Relaxed structures: Ti2Ir2Au

In Ti2Ir2Au, one Ir atom in 12 was replaced by Co, Pd or Pt. All runs used one cell of 30 atoms, in which the atoms and the lattice relaxed.

Ti2Ir2Au (P4/mbm), relaxed in r2SCAN:
{"group": "P4/mbm", "cell": {"a": 7.36, "c": 2.934}, "sites": [["Au", "2b", 0, 0, 0.5], ["Ir", "4h", 0.1368, 0.3632, 0.5], ["Ti", "4g", 0.1598, 0.6598, 0]]}

Ti2Ir2Au (P4/mbm), relaxed in PBEsol:
{"group": "P4/mbm", "cell": {"a": 7.314, "c": 2.912}, "sites": [["Au", "2b", 0, 0, 0.5], ["Ir", "4h", 0.1366, 0.3634, 0.5], ["Ti", "4g", 0.1607, 0.6607, 0]]}

Co substituting for Ir in Ti2Ir2Au (P4/mbm), 1 in 12, relaxed in r2SCAN:
{"group": "Amm2", "cell": {"a": 8.792, "b": 10.362, "c": 10.357}, "sites": [["Au", "4d", 0, 0.2419, 0.7537], ["Au", "8f", 0.3329, 0.2491, 0.2503], ["Co", "2a", 0, 0, 0.8637], ["Ir", "2a", 0, 0, 0.1318], ["Ir", "4c", 0.3324, 0, 0.1364], ["Ir", "4c", 0.3334, 0, 0.8628], ["Ir", "4d", 0, 0.1369, 0.5008], ["Ir", "8f", 0.332, 0.1369, 0.5012], ["Ti", "2b", 0.5, 0, 0.3407], ["Ti", "2b", 0.5, 0, 0.6586], ["Ti", "4c", 0.1637, 0, 0.6658], ["Ti", "4c", 0.1658, 0, 0.3404], ["Ti", "4e", 0.5, 0.161, 0.0022], ["Ti", "8f", 0.1648, 0.1579, 0.9937]]}

Co substituting for Ir in Ti2Ir2Au (P4/mbm), 1 in 12, relaxed in PBEsol:
{"group": "Amm2", "cell": {"a": 8.727, "b": 10.299, "c": 10.292}, "sites": [["Au", "4d", 0, 0.2432, 0.7532], ["Au", "8f", 0.333, 0.2491, 0.2504], ["Co", "2a", 0, 0, 0.8638], ["Ir", "2a", 0, 0, 0.1317], ["Ir", "4c", 0.3323, 0, 0.1362], ["Ir", "4c", 0.334, 0, 0.8631], ["Ir", "4d", 0, 0.1367, 0.501], ["Ir", "8f", 0.3318, 0.1367, 0.5013], ["Ti", "2b", 0.5, 0, 0.3399], ["Ti", "2b", 0.5, 0, 0.6594], ["Ti", "4c", 0.1635, 0, 0.6671], ["Ti", "4c", 0.1658, 0, 0.3395], ["Ti", "4e", 0.5, 0.1621, 0.0022], ["Ti", "8f", 0.1647, 0.1586, 0.9935]]}

Pd substituting for Ir in Ti2Ir2Au (P4/mbm), 1 in 12, relaxed in r2SCAN:
{"group": "Amm2", "cell": {"a": 8.803, "b": 10.42, "c": 10.416}, "sites": [["Au", "4d", 0, 0.2484, 0.7505], ["Au", "8f", 0.3328, 0.2496, 0.7504], ["Ir", "2a", 0, 0, 0.1344], ["Ir", "4c", 0.3293, 0, 0.8632], ["Ir", "4c", 0.3342, 0, 0.1364], ["Ir", "4d", 0, 0.1369, 0.4989], ["Ir", "8f", 0.3341, 0.1363, 0.5], ["Pd", "2a", 0, 0, 0.8624], ["Ti", "2b", 0.5, 0, 0.34], ["Ti", "2b", 0.5, 0, 0.6625], ["Ti", "4c", 0.1666, 0, 0.3381], ["Ti", "4c", 0.1701, 0, 0.6551], ["Ti", "4e", 0.5, 0.1591, 0.9971], ["Ti", "8f", 0.1694, 0.1624, 0.0051]]}

Pd substituting for Ir in Ti2Ir2Au (P4/mbm), 1 in 12, relaxed in PBEsol:
{"group": "Amm2", "cell": {"a": 8.735, "b": 10.356, "c": 10.352}, "sites": [["Au", "4d", 0, 0.2487, 0.7505], ["Au", "8f", 0.3328, 0.2497, 0.7503], ["Ir", "2a", 0, 0, 0.1342], ["Ir", "4c", 0.3294, 0, 0.8635], ["Ir", "4c", 0.3342, 0, 0.1361], ["Ir", "4d", 0, 0.1365, 0.4991], ["Ir", "8f", 0.3342, 0.1361, 0.5], ["Pd", "2a", 0, 0, 0.8632], ["Ti", "2b", 0.5, 0, 0.3391], ["Ti", "2b", 0.5, 0, 0.6635], ["Ti", "4c", 0.1666, 0, 0.3373], ["Ti", "4c", 0.1696, 0, 0.6565], ["Ti", "4e", 0.5, 0.1601, 0.9971], ["Ti", "8f", 0.169, 0.1632, 0.0047]]}

Pt substituting for Ir in Ti2Ir2Au (P4/mbm), 1 in 12, relaxed in r2SCAN:
{"group": "Amm2", "cell": {"a": 8.79, "b": 10.427, "c": 10.433}, "sites": [["Au", "4d", 0, 0.2499, 0.2495], ["Au", "8f", 0.3332, 0.2498, 0.7501], ["Ir", "2a", 0, 0, 0.136], ["Ir", "4c", 0.3309, 0, 0.8632], ["Ir", "4c", 0.3341, 0, 0.1366], ["Ir", "4d", 0, 0.1368, 0.499], ["Ir", "8f", 0.334, 0.1365, 0.4999], ["Pt", "2a", 0, 0, 0.8635], ["Ti", "2b", 0.5, 0, 0.3401], ["Ti", "2b", 0.5, 0, 0.6615], ["Ti", "4c", 0.1666, 0, 0.3388], ["Ti", "4c", 0.1687, 0, 0.6558], ["Ti", "4e", 0.5, 0.1592, 0.9978], ["Ti", "8f", 0.1685, 0.1619, 0.0044]]}

Pt substituting for Ir in Ti2Ir2Au (P4/mbm), 1 in 12, relaxed in PBEsol:
{"group": "Amm2", "cell": {"a": 8.723, "b": 10.364, "c": 10.367}, "sites": [["Au", "4d", 0, 0.2499, 0.2497], ["Au", "8f", 0.3332, 0.2498, 0.7501], ["Ir", "2a", 0, 0, 0.1356], ["Ir", "4c", 0.3308, 0, 0.8635], ["Ir", "4c", 0.3341, 0, 0.1362], ["Ir", "4d", 0, 0.1364, 0.4991], ["Ir", "8f", 0.3341, 0.1362, 0.4998], ["Pt", "2a", 0, 0, 0.8642], ["Ti", "2b", 0.5, 0, 0.3391], ["Ti", "2b", 0.5, 0, 0.6626], ["Ti", "4c", 0.1667, 0, 0.3379], ["Ti", "4c", 0.1685, 0, 0.657], ["Ti", "4e", 0.5, 0.1602, 0.9978], ["Ti", "8f", 0.1683, 0.1629, 0.0042]]}
